Magnetic moments of GdFeCo3B (P6/mmm)

The starting structure is that of NdFeCo3B (P6/mmm), with Nd replaced by Gd.

VASP relaxed the atoms and the lattice in PBE+U, with PBE PAW potentials (B, Fe_pv, Co, Gd), a 520 eV cutoff, Gaussian smearing of 0.1 eV, U = 6 eV on Gd f and 6×6×4 k-points along the computed cell's own vectors. The spins are collinear and spin–orbit coupling is left out, so no moment has an orbital part. An atom's moment is the part within a sphere round it, so the atoms' moments needn't add up to the cell's. In a test, such moments on V to Ni lay typically 0.2 to 0.4 μB from measured ordered moments. In a test, a search of spin orders like the one below ended with antiparallel spins for three in four known antiferromagnets, and with parallel ones for seven in eight ferromagnets.

Computing times, on virtual CPUs of a shared Intel Xeon server
Method | k-points | Work | Runs | Total CPU time
PBE+U (VASP) | 6×6×4 | 1 cell of 12 atoms, relaxed | 4 | 3.1 h
A total includes any relaxation, mostly from another method's geometry, and further runs for band edges, spin states, other properties or references, whose cells and meshes can differ.

The PBE+U formation energy is against the pure elements, each relaxed by the same method, and has no fitted corrections. In a test on known compounds, such values lay typically 0.05 eV per atom from measured enthalpies, and over 0.18 in one case of ten. It doesn't show whether the crystal is stable against other compounds.

The crystal is hexagonal (P6/mmm). Its 12-atom cell in JSON:
{"lattice_angstrom": [[5.082, 0.0, 0.0], [-2.541, 4.4011, 0.0], [0.0, 0.0, 6.7982]], "species": ["B", "B", "Fe", "Fe", "Co", "Co", "Co", "Co", "Co", "Co", "Gd", "Gd"], "fractional": [[0.3333, 0.6667, 0.5], [0.6667, 0.3333, 0.5], [0.3333, 0.6667, 0.0], [0.6667, 0.3333, 0.0], [0.5, 0.0, 0.7114], [0.0, 0.5, 0.7114], [0.5, 0.5, 0.7114], [0.5, 0.0, 0.2886], [0.0, 0.5, 0.2886], [0.5, 0.5, 0.2886], [0.0, 0.0, 0.0], [0.0, 0.0, 0.5]]}

Spin moments in μB, in the same order of atoms:
PBE+U: 0.04 0.04 −2.66 −2.66 −0.83 −0.83 −0.83 −0.83 −0.83 −0.83 7.00 7.01

Property | Method and value
Net spin moment of the 12-atom cell | PBE+U gives 4.91 μB
Formation energy | PBE+U gives −0.295 eV/atom
Volume | PBE+U gives 12.67 Å³ per atom

In PBE+U the state given has antiparallel spins that don't cancel, and no gap or one of under 0.1 eV. Its spins started with sizes of 3 μB on Fe, 2.5 μB on Co and 7 μB on Gd. The crystal was first relaxed from a start with the spin of Gd opposed to those of the 3d metals, and two other patterns of signs were then tried at that geometry. The first state is the one given. The nearest other had antiparallel spins that don't cancel, with a net moment of 8.98 μB for this cell, and lay 16 meV per atom of Co, Fe or Gd above it. An order that wasn't tried may lie lower. The relaxation kept the symmetry of the atoms and their starting spins. Any distortions of under 0.02 Å were then averaged out.